Relaxed structures: TaVC2

A uniaxial stress strained TaVC2 along [0001]. Positive strain is tensile. The atoms and the rest of the lattice relaxed, so that the only stress is the imposed one.

TaVC2 (P-6m2), -1% uniaxial strain along [0001], relaxed in PBE (Quantum ESPRESSO):
{"group": "P-6m2", "cell": {"a": 3.046, "c": 5.015}, "sites": [["C", "2g", 0, 0, 0.2305], ["Ta", "1d", "1/3", "2/3", 0.5], ["V", "1e", "2/3", "1/3", 0]]}

TaVC2 (P-6m2), +1% uniaxial strain along [0001], relaxed in PBE (Quantum ESPRESSO):
{"group": "P-6m2", "cell": {"a": 3.028, "c": 5.116}, "sites": [["C", "2g", 0, 0, 0.2319], ["Ta", "1d", "1/3", "2/3", 0.5], ["V", "1e", "2/3", "1/3", 0]]}

TaVC2 (P-6m2), +2% uniaxial strain along [0001], relaxed in PBE (Quantum ESPRESSO):
{"group": "P-6m2", "cell": {"a": 3.02, "c": 5.167}, "sites": [["C", "2g", 0, 0, 0.2324], ["Ta", "1d", "1/3", "2/3", 0.5], ["V", "1e", "2/3", "1/3", 0]]}

TaVC2 (P-6m2), +2% uniaxial strain along [0001], other dimensions held, relaxed in PBE (Quantum ESPRESSO):
{"group": "P-6m2", "cell": {"a": 3.037, "c": 5.167}, "sites": [["C", "2g", 0, 0, 0.2327], ["Ta", "1d", "1/3", "2/3", 0.5], ["V", "1e", "2/3", "1/3", 0]]}
